Relaxed structures: In3AlN4

In In3AlN4, one In atom in 12 (site 1 of 3) was replaced by Sc or Pb. All runs used one cell of 32 atoms, in which the atoms and the lattice relaxed.

In3AlN4 (R3m), relaxed in PBE (VASP):
{"group": "R3m", "cell": {"a": 3.453, "c": 34.125}, "sites": [["Al", "3a", 0, 0, 0.7489], ["In", "3a", 0, 0, 0.0037], ["In", "3a", 0, 0, 0.2499], ["In", "3a", 0, 0, 0.4958], ["N", "3a", 0, 0, 0.1863], ["N", "3a", 0, 0, 0.431], ["N", "3a", 0, 0, 0.694], ["N", "3a", 0, 0, 0.9402]]}

Sc substituting for In (site 1 of 3) in In3AlN4 (R3m), 1 in 12, relaxed in PBE (VASP):
{"group": "R3m", "cell": {"a": 6.884, "c": 34.118}, "sites": [["Al", "3a", 0, 0, 0.251], ["Al", "9b", 0.1669, 0.3339, 0.5847], ["In", "3a", 0, 0, 0.5043], ["In", "3a", 0, 0, 0.7501], ["In", "9b", 0.0015, 0.5008, 0.75], ["In", "9b", 0.1667, 0.3334, 0.8375], ["In", "9b", 0.1671, 0.3341, 0.3295], ["N", "3a", 0, 0, 0.0583], ["N", "3a", 0, 0, 0.3059], ["N", "3a", 0, 0, 0.5692], ["N", "3a", 0, 0, 0.8136], ["N", "9b", 0.0002, 0.5001, 0.0597], ["N", "9b", 0.1667, 0.3334, 0.1469], ["N", "9b", 0.1667, 0.3334, 0.9023], ["N", "9b", 0.1715, 0.3429, 0.6398], ["Sc", "3a", 0, 0, 0.9967]]}

Pb substituting for In (site 1 of 3) in In3AlN4 (R3m), 1 in 12, relaxed in PBE (VASP):
{"group": "R3m", "cell": {"a": 6.927, "c": 34.355}, "sites": [["Al", "3a", 0, 0, 0.2508], ["Al", "9b", 0.001, 0.5005, 0.25], ["In", "3a", 0, 0, 0.5042], ["In", "3a", 0, 0, 0.7501], ["In", "9b", 0.0003, 0.5002, 0.5039], ["In", "9b", 0.0024, 0.5012, 0.9967], ["In", "9b", 0.1685, 0.3371, 0.0843], ["N", "3a", 0, 0, 0.0624], ["N", "3a", 0, 0, 0.3057], ["N", "3a", 0, 0, 0.5688], ["N", "3a", 0, 0, 0.8135], ["N", "9b", 0.0001, 0.5, 0.0597], ["N", "9b", 0.0006, 0.5003, 0.5688], ["N", "9b", 0.0077, 0.5039, 0.305], ["N", "9b", 0.167, 0.3339, 0.1474], ["Pb", "3a", 0, 0, 0.9969]]}
